Cubic Co4SnGe7 from first principles

Co4SnGe7 was derived from CoSn2 (Fm-3m) by replacing 87.5% of the Sn by Ge in an ordered pattern.

The geometry is from r2SCAN (500 eV cutoff) under symmetry constraints. Values from the hybrid HSE06, PBEsol and the machine-learned potential SevenNet-0 follow a separate relaxation.

Computing times, on virtual CPUs of a shared Intel Xeon server
Method | k-points | One run
r2SCAN | 5×5×5 | 51 s on 1 CPU
PBEsol | 5×5×5 | 34 s on 1 CPU
HSE06 | 5×5×5 | 74 s on 6 CPUs
SevenNet-0 | n/a | under 1 s on 1 CPU
One run is the wall time to compute the 12-atom cell from scratch, at fixed geometry with those k-points, plus any analysis of its bands, orbitals and charges, which differs between methods.

The properties listed below are for a state with no moment on Co. HSE06 tends to make a metal's bands too wide and its moments too large, so a GGA is often nearer to measurement. The density of states is a broadened average over interpolated bands, and can be 20% or more from the value at the Fermi level itself.

The crystal is cubic (P-43m). Its primitive cell in POSCAR format:
Co4SnGe7
1.0
-4.015 4.015 0
-4.015 -4.015 0
0 0 5.6781
Co Ge Sn
4 7 1
Direct
0.0086 0.9914 0.9914
0.0086 0.5086 0.5086
0.4914 0.9914 0.5086
0.4914 0.5086 0.9914
0.25 0.25 0.25
0.25 0.75 0.75
0.75 0.25 0.75
0.75 0.75 0.25
0.75 0.75 0.75
0.25 0.75 0.25
0.25 0.25 0.75
0.75 0.25 0.25

At 0 K, r2SCAN finds no imaginary vibration at the zone centre, though HSE06 finds it unstable against strain. Its r2SCAN energy of mixing from CoSn2 and CoGe2 in the Fm-3m structure is +25 meV/atom.

Method | Formation energy (eV/atom) | Volume per atom (Å³) | Bulk modulus (GPa) | Density of states within 0.4 eV of E_F (states/eV per atom)
r2SCAN | 0.017 | 15.26 | n/a | 0.52
HSE06 | 0.084 | 15.00 | n/a | 0.42
PBEsol | −0.175 | 15.15 | 135 | 0.53
SevenNet-0 | −0.143 | 15.83 | 109 | n/a

It has no band gap in r2SCAN, and the states at the Fermi level are mainly Co d and Ge p. It has none in HSE06 either.